YSc3In4Al4N12 (P3m1)

YSc3In4Al4N12 was modelled from ScInAlN3 (P3m1; itself made from ScN by substitution) by replacing 25% of the Sc by Y in an ordered pattern.

Method
We optimised the atoms and lattice with plane-wave PBEsol, keeping the symmetry. We then ran the hybrid PBE0+D3(BJ) on the result. For comparison we relaxed it with the machine-learned potential SevenNet-0+D3(BJ).

Computing times, on virtual CPUs of a shared Intel Xeon (Granite Rapids) server
Method | k-points | One run
PBEsol | 4×4×3 | 1.8 min on 1 CPU
r2SCAN | 4×4×3 | 56 s on 1 CPU
PBE0+D3(BJ) | 2×2×2 | 2.8 min on 1 CPU
SevenNet-0+D3(BJ) | n/a | under 1 s on 1 CPU
One run is the wall time to compute the 24-atom cell from scratch, at fixed geometry with those k-points, plus any analysis of its bands, orbitals and charges, which differs between methods.

The PBE0+D3(BJ) k-mesh misses a band edge, which was reached by a step of 0.20 eV along the PBEsol bands.

Structure
Trigonal, P3m1 (No. 156), with a = 6.301 Å, c = 7.652 Å
N 3d (0.3445, 0.1723, 0.150), 1b (1/3, 2/3, 0.152), 3d (0.1710, 0.3419, 0.494), 1c (2/3, 1/3, 0.489), 1a (0, 0, 0.862), 3d (0.0004, 0.5002, 0.860)
Al 3d (0.1690, 0.3380, 0.000), 1c (2/3, 1/3, 0.007)
Y 1a (0, 0, 0.321)
Sc 3d (0.5002, 0.0005, 0.323)
In 3d (0.3345, 0.1673, 0.672), 1b (1/3, 2/3, 0.672)

Properties
Method | Band gap (eV) | Formation energy (eV/atom) | Volume per atom (Å³) | Bulk modulus (GPa)
PBEsol | 1.60 | −0.933 | 10.96 | 206
PBE0+D3(BJ) | 3.56 | n/a | n/a | n/a
SevenNet-0+D3(BJ) | n/a | −0.976 | 11.09 | 179

In PBEsol the gap is indirect; the valence edge is mainly N p; the conduction edge is mainly Sc d.

Stability
At 0 K, PBEsol finds no imaginary vibration at the zone centre. Its PBEsol energy of mixing from ScInAlN3 and YInAlN3 in the P3m1 structure is +8 meV/atom.